Relaxed structures: Ag3Pt5

In Ag3Pt5, a fraction x of the Ag atoms was replaced by Pd. Every composition used one cell of 8 atoms with 3 of these sites, and the atoms and the lattice relaxed.

Ag3Pt5 (Amm2), relaxed in PBEsol (our DFT code):
{"group": "Amm2", "cell": {"a": 4.644, "b": 5.513, "c": 9.727}, "sites": [["Ag", "2a", 0, 0, 0.3264], ["Ag", "2b", 0.5, 0, 0.1744], ["Ag", "2b", 0.5, 0, 0.6708], ["Pt", "2a", 0, 0, 0.8313], ["Pt", "4d", 0, 0.2464, 0.575], ["Pt", "4e", 0.5, 0.2435, 0.9236]]}

Ag3Pt5 (Amm2), relaxed in AM05 (VASP):
{"group": "Amm2", "cell": {"a": 4.63, "b": 5.503, "c": 9.709}, "sites": [["Ag", "2a", 0, 0, 0.3266], ["Ag", "2b", 0.5, 0, 0.1742], ["Ag", "2b", 0.5, 0, 0.6707], ["Pt", "2a", 0, 0, 0.8315], ["Pt", "4d", 0, 0.2465, 0.575], ["Pt", "4e", 0.5, 0.2433, 0.9234]]}

Ag3Pt5 (Amm2), relaxed in r2SCAN-L (VASP):
{"group": "Amm2", "cell": {"a": 4.726, "b": 5.598, "c": 9.901}, "sites": [["Ag", "2a", 0, 0, 0.3256], ["Ag", "2b", 0.5, 0, 0.1756], ["Ag", "2b", 0.5, 0, 0.6713], ["Pt", "2a", 0, 0, 0.8305], ["Pt", "4d", 0, 0.2462, 0.5739], ["Pt", "4e", 0.5, 0.2427, 0.9246]]}

Ag2PdPt5 (Amm2), relaxed in AM05 (VASP):
{"group": "Amm2", "cell": {"a": 4.595, "b": 5.497, "c": 9.647}, "sites": [["Ag", "2a", 0, 0, 0.3257], ["Ag", "2b", 0.5, 0, 0.1741], ["Pd", "2b", 0.5, 0, 0.6706], ["Pt", "2a", 0, 0, 0.83], ["Pt", "4d", 0, 0.2424, 0.576], ["Pt", "4e", 0.5, 0.2418, 0.9238]]}

Ag2PdPt5 (Amm2), relaxed in r2SCAN-L (VASP):
{"group": "Amm2", "cell": {"a": 4.682, "b": 5.588, "c": 9.843}, "sites": [["Ag", "2a", 0, 0, 0.3251], ["Ag", "2b", 0.5, 0, 0.1748], ["Pd", "2b", 0.5, 0, 0.671], ["Pt", "2a", 0, 0, 0.8295], ["Pt", "4d", 0, 0.242, 0.5754], ["Pt", "4e", 0.5, 0.2413, 0.9244]]}

Ag2PdPt5 (Amm2), relaxed in r2SCAN (our DFT code):
{"group": "Amm2", "cell": {"a": 4.644, "b": 5.541, "c": 9.759}, "sites": [["Ag", "2a", 0, 0, 0.3244], ["Ag", "2b", 0.5, 0, 0.1754], ["Pd", "2b", 0.5, 0, 0.6714], ["Pt", "2a", 0, 0, 0.8294], ["Pt", "4d", 0, 0.2416, 0.5748], ["Pt", "4e", 0.5, 0.2408, 0.925]]}

Ag2PdPt5 (Amm2), relaxed in HSE06 (our DFT code):
{"group": "Amm2", "cell": {"a": 4.679, "b": 5.499, "c": 9.734}, "sites": [["Ag", "2a", 0, 0, 0.3232], ["Ag", "2b", 0.5, 0, 0.1769], ["Pd", "2b", 0.5, 0, 0.6727], ["Pt", "2a", 0, 0, 0.828], ["Pt", "4d", 0, 0.2423, 0.5728], ["Pt", "4e", 0.5, 0.2408, 0.9268]]}

AgPd2Pt5 (Amm2), relaxed in r2SCAN-L (VASP):
{"group": "Amm2", "cell": {"a": 4.697, "b": 5.551, "c": 9.716}, "sites": [["Ag", "2b", 0.5, 0, 0.1726], ["Pd", "2a", 0, 0, 0.33], ["Pd", "2b", 0.5, 0, 0.67], ["Pt", "2a", 0, 0, 0.8304], ["Pt", "4d", 0, 0.2451, 0.5774], ["Pt", "4e", 0.5, 0.246, 0.9212]]}

AgPd2Pt5 (Amm2), relaxed in r2SCAN (our DFT code):
{"group": "Amm2", "cell": {"a": 4.666, "b": 5.503, "c": 9.622}, "sites": [["Ag", "2b", 0.5, 0, 0.1733], ["Pd", "2a", 0, 0, 0.3293], ["Pd", "2b", 0.5, 0, 0.6704], ["Pt", "2a", 0, 0, 0.8301], ["Pt", "4d", 0, 0.2448, 0.5766], ["Pt", "4e", 0.5, 0.2455, 0.9218]]}

Pd3Pt5 (Amm2), relaxed in r2SCAN-L (VASP):
{"group": "Amm2", "cell": {"a": 4.704, "b": 5.531, "c": 9.584}, "sites": [["Pd", "2a", 0, 0, 0.3318], ["Pd", "2b", 0.5, 0, 0.1682], ["Pd", "2b", 0.5, 0, 0.6679], ["Pt", "2a", 0, 0, 0.8326], ["Pt", "4d", 0, 0.2491, 0.5814], ["Pt", "4e", 0.5, 0.2485, 0.9184]]}

Pd3Pt5 (Amm2), relaxed in r2SCAN (our DFT code):
{"group": "Amm2", "cell": {"a": 4.678, "b": 5.481, "c": 9.488}, "sites": [["Pd", "2a", 0, 0, 0.0818], ["Pd", "2a", 0, 0, 0.5813], ["Pd", "2b", 0.5, 0, 0.4187], ["Pt", "2b", 0.5, 0, 0.9177], ["Pt", "4d", 0, 0.2481, 0.8311], ["Pt", "4e", 0.5, 0.2489, 0.1692]]}

Pd3Pt5 (Amm2), relaxed in HSE06 (our DFT code):
{"group": "Amm2", "cell": {"a": 4.701, "b": 5.477, "c": 9.372}, "sites": [["Pd", "2a", 0, 0, 0.3347], ["Pd", "2b", 0.5, 0, 0.1656], ["Pd", "2b", 0.5, 0, 0.6643], ["Pt", "2a", 0, 0, 0.836], ["Pt", "4d", 0, 0.249, 0.5843], ["Pt", "4e", 0.5, 0.2477, 0.9154]]}
